Relaxed structures: Co2NiAl

Films of Co2NiAl with (100) faces were cut to different thicknesses. Each has the bulk's composition, and bare surfaces. Indices refer to the conventional cell of the ordered crystal (I4/mmm). On the tetragonal axes of the simpler crystal in which Al and Ni aren't told apart, (100) is of the type {110}. The in-plane lattice was held at the bulk's, and all atoms relaxed.

Co2NiAl (I4/mmm), spin-polarized, relaxed in PBE (VASP):
{"group": "I4/mmm", "cell": {"a": 3.55, "c": 7.237}, "sites": [["Al", "2a", 0, 0, 0], ["Co", "4d", 0, 0.5, 0.25], ["Ni", "2b", 0, 0, 0.5]]}

The (100) surface of Co2NiAl (I4/mmm), 3.6 Å film, spin-polarized, relaxed in PBE (VASP):
8
Lattice="3.5505 0 0 0 7.2369 0 0 0 14.7752" pbc="T T F"
Al 1.775 3.618 6.336
Co 0 1.71 6.639
Co 0 5.527 6.639
Ni 1.775 0 6.691
Co 1.775 1.909 8.137
Ni 0 3.618 8.084
Co 1.775 5.328 8.137
Al 0 0 8.439

The (100) surface of Co2NiAl (I4/mmm), 5.3 Å film, spin-polarized, relaxed in PBE (VASP):
12
Lattice="3.5505 0 0 0 7.2369 0 0 0 16.5505" pbc="T T F"
Al 1.775 3.618 6.454
Ni 1.775 0 6.588
Co 0 1.795 6.583
Co 0 5.442 6.583
Al 0 0 8.275
Co 1.775 1.828 8.275
Ni 0 3.618 8.275
Co 1.775 5.409 8.275
Ni 1.775 0 9.962
Co 0 1.795 9.968
Co 0 5.442 9.968
Al 1.775 3.618 10.097

The (100) surface of Co2NiAl (I4/mmm), 7.1 Å film, spin-polarized, relaxed in PBE (VASP):
16
Lattice="3.5505 0 0 0 7.2369 0 0 0 18.3257" pbc="T T F"
Al 1.775 3.618 6.45
Ni 1.775 0 6.587
Co 0 1.753 6.597
Co 0 5.484 6.597
Co 1.775 1.809 8.213
Ni 0 3.618 8.241
Co 1.775 5.428 8.213
Al 0 0 8.348
Al 1.775 3.618 9.978
Ni 1.775 0 10.085
Co 0 1.809 10.113
Co 0 5.428 10.113
Co 1.775 1.866 11.729
Ni 0 3.618 11.739
Co 1.775 5.371 11.729
Al 0 0 11.875
